Relaxed structures: La6As3P

A uniaxial stress strained La6As3P along [100]. Positive strain is tensile. Indices refer to the conventional cell of the ordered crystal (Cm). The atoms and the rest of the lattice relaxed, so that the only stress is the imposed one.

La6As3P (Cm), relaxed in BEEF-vdW (VASP):
{"group": "Cm", "cell": {"a": 22.101, "b": 4.307, "c": 7.453, "beta": 109.61}, "sites": [["As", "2a", 0.0887, 0.5, 0.2547], ["As", "2a", 0.4119, 0, 0.7452], ["As", "2a", 0.4133, 0.5, 0.2473], ["La", "2a", 0.0012, 0, 0.9967], ["La", "2a", 0.0019, 0.5, 0.5053], ["La", "2a", 0.1641, 0.5, 0.9885], ["La", "2a", 0.166, 0, 0.5074], ["La", "2a", 0.3324, 0.5, 0.499], ["La", "2a", 0.3333, 0, 0.0027], ["P", "2a", 0.0872, 0, 0.7532]]}

La6As3P (Cm), relaxed in r2SCAN+SOC (our DFT code):
{"group": "Cm", "cell": {"a": 22.223, "b": 4.309, "c": 7.457, "beta": 109.54}, "sites": [["As", "2a", 0.0879, 0.5, 0.2542], ["As", "2a", 0.4126, 0, 0.746], ["As", "2a", 0.4138, 0.5, 0.2478], ["La", "2a", 0.001, 0, 0.9979], ["La", "2a", 0.0016, 0.5, 0.5046], ["La", "2a", 0.1623, 0.5, 0.9875], ["La", "2a", 0.1639, 0, 0.5042], ["La", "2a", 0.3347, 0.5, 0.5008], ["La", "2a", 0.3355, 0, 0.0042], ["P", "2a", 0.0866, 0, 0.7527]]}

La6As3P (Cm), relaxed in HISS (our DFT code):
{"group": "Cm", "cell": {"a": 22.168, "b": 4.305, "c": 7.448, "beta": 109.61}, "sites": [["As", "2a", 0.0875, 0.5, 0.2541], ["As", "2a", 0.4127, 0, 0.7459], ["As", "2a", 0.414, 0.5, 0.2478], ["La", "2a", 0.001, 0, 0.9976], ["La", "2a", 0.0016, 0.5, 0.5048], ["La", "2a", 0.1623, 0.5, 0.9887], ["La", "2a", 0.1638, 0, 0.5035], ["La", "2a", 0.3348, 0.5, 0.5003], ["La", "2a", 0.3357, 0, 0.0042], ["P", "2a", 0.0867, 0, 0.7531]]}

La6As3P (Cm), relaxed in rev-vdW-DF2 (CP2K):
{"group": "Cm", "cell": {"a": 21.947, "b": 4.303, "c": 7.447, "beta": 109.77}, "sites": [["As", "2a", 0.0888, 0.5, 0.2551], ["As", "2a", 0.4118, 0, 0.7451], ["As", "2a", 0.4132, 0.5, 0.2472], ["La", "2a", 0.0011, 0, 0.9977], ["La", "2a", 0.0017, 0.5, 0.505], ["La", "2a", 0.1646, 0.5, 0.9892], ["La", "2a", 0.1664, 0, 0.5073], ["La", "2a", 0.3321, 0.5, 0.4979], ["La", "2a", 0.3331, 0, 0.0022], ["P", "2a", 0.0872, 0, 0.7534]]}

La6As3P (Cm), +0.5% uniaxial strain along [100], relaxed in r2SCAN (our DFT code):
{"group": "Cm", "cell": {"a": 22.284, "b": 4.306, "c": 7.45, "beta": 109.33}, "sites": [["As", "2a", 0.0877, 0.5, 0.9205], ["As", "2a", 0.4128, 0, 0.0803], ["As", "2a", 0.4139, 0.5, 0.5807], ["La", "2a", 0.001, 0, 0.0042], ["La", "2a", 0.0016, 0.5, 0.4986], ["La", "2a", 0.1621, 0.5, 0.3352], ["La", "2a", 0.1637, 0, 0.822], ["La", "2a", 0.3349, 0.5, 0.1704], ["La", "2a", 0.3357, 0, 0.6686], ["P", "2a", 0.0865, 0, 0.4195]]}

La6As3P (Cm), +0.5% uniaxial strain along [100], relaxed in PBEsol (our DFT code):
{"group": "Cm", "cell": {"a": 21.929, "b": 4.232, "c": 7.334, "beta": 109.48}, "sites": [["As", "2a", 0.0882, 0.5, 0.9215], ["As", "2a", 0.4125, 0, 0.0796], ["As", "2a", 0.4139, 0.5, 0.5803], ["La", "2a", 0.0011, 0, 0.0046], ["La", "2a", 0.0018, 0.5, 0.4986], ["La", "2a", 0.1625, 0.5, 0.3377], ["La", "2a", 0.1643, 0, 0.8218], ["La", "2a", 0.3342, 0.5, 0.1691], ["La", "2a", 0.3351, 0, 0.6671], ["P", "2a", 0.0864, 0, 0.4198]]}

La6As3P (Cm), +0.5% uniaxial strain along [100], relaxed in BEEF-vdW (VASP):
{"group": "Cm", "cell": {"a": 22.177, "b": 4.303, "c": 7.446, "beta": 109.48}, "sites": [["As", "2a", 0.0885, 0.5, 0.9217], ["As", "2a", 0.412, 0, 0.0792], ["As", "2a", 0.4134, 0.5, 0.5801], ["La", "2a", 0.0012, 0, 0.0056], ["La", "2a", 0.0019, 0.5, 0.4985], ["La", "2a", 0.1637, 0.5, 0.3383], ["La", "2a", 0.1658, 0, 0.8231], ["La", "2a", 0.3328, 0.5, 0.1678], ["La", "2a", 0.3335, 0, 0.6654], ["P", "2a", 0.087, 0, 0.4204]]}

La6As3P (Cm), +0.5% uniaxial strain along [100], relaxed in HSE06 (our DFT code):
{"group": "Cm", "cell": {"a": 22.199, "b": 4.297, "c": 7.434, "beta": 109.35}, "sites": [["As", "2a", 0.0875, 0.5, 0.9203], ["As", "2a", 0.4128, 0, 0.0803], ["As", "2a", 0.4141, 0.5, 0.5809], ["La", "2a", 0.001, 0, 0.0044], ["La", "2a", 0.0017, 0.5, 0.4984], ["La", "2a", 0.1621, 0.5, 0.3347], ["La", "2a", 0.1636, 0, 0.8223], ["La", "2a", 0.3349, 0.5, 0.1707], ["La", "2a", 0.3358, 0, 0.6686], ["P", "2a", 0.0866, 0, 0.4195]]}

La6As3P (Cm), +0.5% uniaxial strain along [100], relaxed in HISS (our DFT code):
{"group": "Cm", "cell": {"a": 22.224, "b": 4.301, "c": 7.443, "beta": 109.35}, "sites": [["As", "2a", 0.0859, 0, 0.4191], ["As", "2a", 0.0871, 0.5, 0.9196], ["As", "2a", 0.4126, 0, 0.0799], ["La", "2a", 0.1641, 0.5, 0.3312], ["La", "2a", 0.1649, 0, 0.8291], ["La", "2a", 0.3365, 0.5, 0.1776], ["La", "2a", 0.3379, 0, 0.6657], ["La", "2a", 0.4984, 0, 0.5016], ["La", "2a", 0.499, 0.5, 0.9957], ["P", "2a", 0.4135, 0.5, 0.5806]]}

La6As3P (Cm), +1% uniaxial strain along [100], relaxed in r2SCAN (our DFT code):
{"group": "Cm", "cell": {"a": 22.317, "b": 4.303, "c": 7.445, "beta": 108.97}, "sites": [["As", "2a", 0.0875, 0.5, 0.9192], ["As", "2a", 0.4129, 0, 0.0815], ["As", "2a", 0.4141, 0.5, 0.582], ["La", "2a", 0.001, 0, 0.0041], ["La", "2a", 0.0016, 0.5, 0.4986], ["La", "2a", 0.1618, 0.5, 0.3329], ["La", "2a", 0.1634, 0, 0.8197], ["La", "2a", 0.3352, 0.5, 0.1727], ["La", "2a", 0.336, 0, 0.671], ["P", "2a", 0.0863, 0, 0.4182]]}

La6As3P (Cm), +1% uniaxial strain along [100], relaxed in PBEsol (our DFT code):
{"group": "Cm", "cell": {"a": 21.971, "b": 4.23, "c": 7.327, "beta": 109.14}, "sites": [["As", "2a", 0.086, 0, 0.4186], ["As", "2a", 0.0873, 0.5, 0.9193], ["As", "2a", 0.412, 0, 0.0796], ["La", "2a", 0.1646, 0.5, 0.3308], ["La", "2a", 0.1655, 0, 0.8289], ["La", "2a", 0.336, 0.5, 0.1802], ["La", "2a", 0.3378, 0, 0.6643], ["La", "2a", 0.4982, 0, 0.5014], ["La", "2a", 0.4989, 0.5, 0.9955], ["P", "2a", 0.4138, 0.5, 0.5813]]}

La6As3P (Cm), +1% uniaxial strain along [100], relaxed in BEEF-vdW (VASP):
{"group": "Cm", "cell": {"a": 22.235, "b": 4.299, "c": 7.438, "beta": 109.19}, "sites": [["As", "2a", 0.0884, 0.5, 0.9208], ["As", "2a", 0.4122, 0, 0.0798], ["As", "2a", 0.4136, 0.5, 0.5809], ["La", "2a", 0.0012, 0, 0.0055], ["La", "2a", 0.0019, 0.5, 0.4985], ["La", "2a", 0.1633, 0.5, 0.3369], ["La", "2a", 0.1657, 0, 0.822], ["La", "2a", 0.3332, 0.5, 0.1694], ["La", "2a", 0.3337, 0, 0.6665], ["P", "2a", 0.0869, 0, 0.4198]]}

La6As3P (Cm), +1% uniaxial strain along [100], relaxed in HSE06 (our DFT code):
{"group": "Cm", "cell": {"a": 22.246, "b": 4.293, "c": 7.429, "beta": 109.03}, "sites": [["As", "2a", 0.0858, 0, 0.4182], ["As", "2a", 0.0871, 0.5, 0.9187], ["As", "2a", 0.4127, 0, 0.0807], ["La", "2a", 0.1639, 0.5, 0.3296], ["La", "2a", 0.1648, 0, 0.8275], ["La", "2a", 0.3366, 0.5, 0.1796], ["La", "2a", 0.3382, 0, 0.6671], ["La", "2a", 0.4983, 0, 0.5016], ["La", "2a", 0.499, 0.5, 0.9957], ["P", "2a", 0.4136, 0.5, 0.5814]]}

La6As3P (Cm), +1% uniaxial strain along [100], relaxed in HISS (our DFT code):
{"group": "Cm", "cell": {"a": 22.272, "b": 4.297, "c": 7.44, "beta": 109.04}, "sites": [["As", "2a", 0.0872, 0.5, 0.9192], ["As", "2a", 0.413, 0, 0.0813], ["As", "2a", 0.4142, 0.5, 0.5818], ["La", "2a", 0.001, 0, 0.0042], ["La", "2a", 0.0016, 0.5, 0.4984], ["La", "2a", 0.1618, 0.5, 0.3325], ["La", "2a", 0.1633, 0, 0.8206], ["La", "2a", 0.3353, 0.5, 0.1727], ["La", "2a", 0.3362, 0, 0.6706], ["P", "2a", 0.0864, 0, 0.4185]]}

La6As3P (Cm), +1.5% uniaxial strain along [100], relaxed in r2SCAN (our DFT code):
{"group": "Cm", "cell": {"a": 22.343, "b": 4.3, "c": 7.44, "beta": 108.58}, "sites": [["As", "2a", 0.0858, 0, 0.4167], ["As", "2a", 0.0869, 0.5, 0.9171], ["As", "2a", 0.4126, 0, 0.0822], ["La", "2a", 0.1637, 0.5, 0.3264], ["La", "2a", 0.1645, 0, 0.8247], ["La", "2a", 0.3368, 0.5, 0.1829], ["La", "2a", 0.3384, 0, 0.6696], ["La", "2a", 0.4984, 0, 0.5014], ["La", "2a", 0.499, 0.5, 0.9959], ["P", "2a", 0.4138, 0.5, 0.5831]]}

La6As3P (Cm), +1.5% uniaxial strain along [100], relaxed in PBEsol (our DFT code):
{"group": "Cm", "cell": {"a": 22.009, "b": 4.227, "c": 7.32, "beta": 108.79}, "sites": [["As", "2a", 0.0878, 0.5, 0.9192], ["As", "2a", 0.4128, 0, 0.0819], ["As", "2a", 0.4142, 0.5, 0.5825], ["La", "2a", 0.0011, 0, 0.0045], ["La", "2a", 0.0018, 0.5, 0.4985], ["La", "2a", 0.1619, 0.5, 0.3336], ["La", "2a", 0.1637, 0, 0.8176], ["La", "2a", 0.3348, 0.5, 0.1732], ["La", "2a", 0.3357, 0, 0.6713], ["P", "2a", 0.0861, 0, 0.4176]]}

La6As3P (Cm), +1.5% uniaxial strain along [100], relaxed in BEEF-vdW (VASP):
{"group": "Cm", "cell": {"a": 22.262, "b": 4.295, "c": 7.435, "beta": 108.81}, "sites": [["As", "2a", 0.0863, 0, 0.4177], ["As", "2a", 0.0877, 0.5, 0.9187], ["As", "2a", 0.4116, 0, 0.0806], ["La", "2a", 0.1659, 0.5, 0.3304], ["La", "2a", 0.1666, 0, 0.8276], ["La", "2a", 0.3346, 0.5, 0.1817], ["La", "2a", 0.337, 0, 0.665], ["La", "2a", 0.4981, 0, 0.5016], ["La", "2a", 0.4988, 0.5, 0.9948], ["P", "2a", 0.4134, 0.5, 0.582]]}

La6As3P (Cm), +1.5% uniaxial strain along [100], relaxed in r2SCAN+SOC (our DFT code):
{"group": "Cm", "cell": {"a": 22.342, "b": 4.299, "c": 7.443, "beta": 108.58}, "sites": [["As", "2a", 0.0874, 0.5, 0.9178], ["As", "2a", 0.4131, 0, 0.083], ["As", "2a", 0.4142, 0.5, 0.5834], ["La", "2a", 0.001, 0, 0.0041], ["La", "2a", 0.0016, 0.5, 0.4986], ["La", "2a", 0.1615, 0.5, 0.3303], ["La", "2a", 0.1631, 0, 0.8168], ["La", "2a", 0.3355, 0.5, 0.1755], ["La", "2a", 0.3363, 0, 0.6738], ["P", "2a", 0.0862, 0, 0.4168]]}

La6As3P (Cm), +1.5% uniaxial strain along [100], relaxed in HSE06 (our DFT code):
{"group": "Cm", "cell": {"a": 22.289, "b": 4.289, "c": 7.425, "beta": 108.7}, "sites": [["As", "2a", 0.0857, 0, 0.4172], ["As", "2a", 0.0869, 0.5, 0.9177], ["As", "2a", 0.4128, 0, 0.0818], ["La", "2a", 0.1637, 0.5, 0.3275], ["La", "2a", 0.1645, 0, 0.8254], ["La", "2a", 0.3369, 0.5, 0.1816], ["La", "2a", 0.3385, 0, 0.6691], ["La", "2a", 0.4983, 0, 0.5016], ["La", "2a", 0.499, 0.5, 0.9957], ["P", "2a", 0.4137, 0.5, 0.5825]]}

La6As3P (Cm), +1.5% uniaxial strain along [100], relaxed in HISS (our DFT code):
{"group": "Cm", "cell": {"a": 22.319, "b": 4.293, "c": 7.436, "beta": 108.72}, "sites": [["As", "2a", 0.0871, 0.5, 0.9182], ["As", "2a", 0.4131, 0, 0.0823], ["As", "2a", 0.4143, 0.5, 0.5828], ["La", "2a", 0.0009, 0, 0.0042], ["La", "2a", 0.0016, 0.5, 0.4984], ["La", "2a", 0.1615, 0.5, 0.3307], ["La", "2a", 0.163, 0, 0.8188], ["La", "2a", 0.3356, 0.5, 0.1745], ["La", "2a", 0.3364, 0, 0.6725], ["P", "2a", 0.0863, 0, 0.4176]]}

La6As3P (Cm), +1.5% uniaxial strain along [100], relaxed in rev-vdW-DF2 (CP2K):
{"group": "Cm", "cell": {"a": 22.108, "b": 4.292, "c": 7.427, "beta": 108.93}, "sites": [["As", "2a", 0.0864, 0, 0.418], ["As", "2a", 0.0877, 0.5, 0.9186], ["As", "2a", 0.4117, 0, 0.0804], ["La", "2a", 0.1661, 0.5, 0.3304], ["La", "2a", 0.167, 0, 0.8284], ["La", "2a", 0.3345, 0.5, 0.1799], ["La", "2a", 0.3362, 0, 0.6653], ["La", "2a", 0.4983, 0, 0.5015], ["La", "2a", 0.4989, 0.5, 0.9956], ["P", "2a", 0.4132, 0.5, 0.5819]]}

La6As3P (Cm), +1.5% uniaxial strain along [100], other dimensions held, relaxed in r2SCAN (our DFT code):
{"group": "Cm", "cell": {"a": 22.444, "b": 4.31, "c": 7.469, "beta": 108.98}, "sites": [["As", "2a", 0.0872, 0.5, 0.919], ["As", "2a", 0.4133, 0, 0.0817], ["As", "2a", 0.4143, 0.5, 0.5822], ["La", "2a", 0.001, 0, 0.0041], ["La", "2a", 0.0016, 0.5, 0.4986], ["La", "2a", 0.1611, 0.5, 0.3324], ["La", "2a", 0.1627, 0, 0.819], ["La", "2a", 0.336, 0.5, 0.1733], ["La", "2a", 0.3367, 0, 0.6716], ["P", "2a", 0.086, 0, 0.418]]}

La6As3P (Cm), +1.5% uniaxial strain along [100], other dimensions held, relaxed in PBEsol (our DFT code):
{"group": "Cm", "cell": {"a": 22.08, "b": 4.235, "c": 7.354, "beta": 109.11}, "sites": [["As", "2a", 0.0876, 0.5, 0.9198], ["As", "2a", 0.413, 0, 0.0812], ["As", "2a", 0.4143, 0.5, 0.5819], ["La", "2a", 0.0011, 0, 0.0045], ["La", "2a", 0.0018, 0.5, 0.4985], ["La", "2a", 0.1614, 0.5, 0.3345], ["La", "2a", 0.1632, 0, 0.8185], ["La", "2a", 0.3354, 0.5, 0.1723], ["La", "2a", 0.3362, 0, 0.6704], ["P", "2a", 0.0859, 0, 0.4182]]}

La6As3P (Cm), +1.5% uniaxial strain along [100], other dimensions held, relaxed in BEEF-vdW (VASP):
{"group": "Cm", "cell": {"a": 22.322, "b": 4.307, "c": 7.466, "beta": 109.09}, "sites": [["As", "2a", 0.0862, 0, 0.4182], ["As", "2a", 0.0876, 0.5, 0.9194], ["As", "2a", 0.4118, 0, 0.0802], ["La", "2a", 0.1657, 0.5, 0.3314], ["La", "2a", 0.1662, 0, 0.8284], ["La", "2a", 0.3349, 0.5, 0.1801], ["La", "2a", 0.3373, 0, 0.6647], ["La", "2a", 0.4981, 0, 0.5017], ["La", "2a", 0.4988, 0.5, 0.9947], ["P", "2a", 0.4134, 0.5, 0.5813]]}

La6As3P (Cm), +1.5% uniaxial strain along [100], other dimensions held, relaxed in HSE06 (our DFT code):
{"group": "Cm", "cell": {"a": 22.354, "b": 4.301, "c": 7.449, "beta": 108.98}, "sites": [["As", "2a", 0.0856, 0, 0.4178], ["As", "2a", 0.0868, 0.5, 0.9184], ["As", "2a", 0.4129, 0, 0.0811], ["La", "2a", 0.1633, 0.5, 0.3287], ["La", "2a", 0.1641, 0, 0.8266], ["La", "2a", 0.3373, 0.5, 0.1805], ["La", "2a", 0.3388, 0, 0.668], ["La", "2a", 0.4983, 0, 0.5016], ["La", "2a", 0.499, 0.5, 0.9957], ["P", "2a", 0.4138, 0.5, 0.5818]]}

La6As3P (Cm), +1.5% uniaxial strain along [100], other dimensions held, relaxed in HISS (our DFT code):
{"group": "Cm", "cell": {"a": 22.378, "b": 4.305, "c": 7.457, "beta": 108.97}, "sites": [["As", "2a", 0.087, 0.5, 0.9189], ["As", "2a", 0.4133, 0, 0.0817], ["As", "2a", 0.4144, 0.5, 0.5822], ["La", "2a", 0.001, 0, 0.0042], ["La", "2a", 0.0016, 0.5, 0.4984], ["La", "2a", 0.1612, 0.5, 0.3317], ["La", "2a", 0.1627, 0, 0.8198], ["La", "2a", 0.336, 0.5, 0.1735], ["La", "2a", 0.3367, 0, 0.6714], ["P", "2a", 0.0862, 0, 0.4182]]}
